Hexagonal CoVN2Cl2 from first principles

CoVN2Cl2 was built from CrVN2Cl2 (P-6m2; itself made from MoS2 by substitution) by replacing Cr by Co.

How was it computed?
The geometry is from rev-vdW-DF2 (VASP, 520 eV cutoff) under symmetry constraints.

Computing times, on virtual CPUs of a shared server
Method | k-points | One run
rev-vdW-DF2 (VASP) | 14×14×4 | 2.3 min on 6 CPUs
One run is the wall time to compute the 6-atom cell from scratch, at fixed geometry with those k-points, plus any analysis of its bands, orbitals and charges, which differs between methods.

The density of states is a broadened average over interpolated bands, and can be 20% or more from the value at the Fermi level itself. The spins were started parallel, and another order may lie lower.

Where are the atoms?
data_CoVN2Cl2
_symmetry_space_group_name_H-M 'P-6m2'
_symmetry_Int_Tables_number 187
_cell_length_a 3.176
_cell_length_b 3.176
_cell_length_c 10.418
_cell_angle_alpha 90
_cell_angle_beta 90
_cell_angle_gamma 120
loop_
_atom_site_label
_atom_site_fract_x
_atom_site_fract_y
_atom_site_fract_z
N1 0.6667 0.3333 0.4273
Cl1 0.3333 0.6667 0.1478
V1 0.3333 0.6667 0.5
Co1 0.6667 0.3333 0

What does the calculation predict?
Formation energy (eV/atom): rev-vdW-DF2 gives −0.346
Spin moment per atom (μB): rev-vdW-DF2 gives 0.56
Volume per atom (Å³): rev-vdW-DF2 gives 15.16
Density of states at E_F (states/eV per atom): rev-vdW-DF2 gives 0.95

It has no band gap in rev-vdW-DF2, and the states at the Fermi level are mainly Co d and V d.